Relaxed structures: Ba2SrFeO6

In Ba2SrFeO6, every O atom was replaced by S or Se. Each began in the structure of Ba2SrFeO6, and the atoms and the lattice relaxed within its symmetry.

Ba2SrFeS6 (I4/m), spin-polarized, unstable to distortion according to a learned potential, relaxed in r2SCAN (VASP):
{"group": "I4/m", "cell": {"a": 7.059, "c": 10.265}, "sites": [["Ba", "4d", 0, 0.5, 0.25], ["Fe", "2b", 0, 0, 0.5], ["S", "4e", 0, 0, 0.2749], ["S", "8h", 0.1736, 0.7286, 0.5], ["Sr", "2a", 0, 0, 0]]}

Ba2SrFeSe6 (I4/m), spin-polarized, unstable to distortion according to a learned potential, relaxed in r2SCAN (VASP):
{"group": "I4/m", "cell": {"a": 6.934, "c": 12.235}, "sites": [["Ba", "4d", 0, 0.5, 0.25], ["Fe", "2b", 0, 0, 0.5], ["Se", "4e", 0, 0, 0.2595], ["Se", "8h", 0.0931, 0.6527, 0.5], ["Sr", "2a", 0, 0, 0]]}
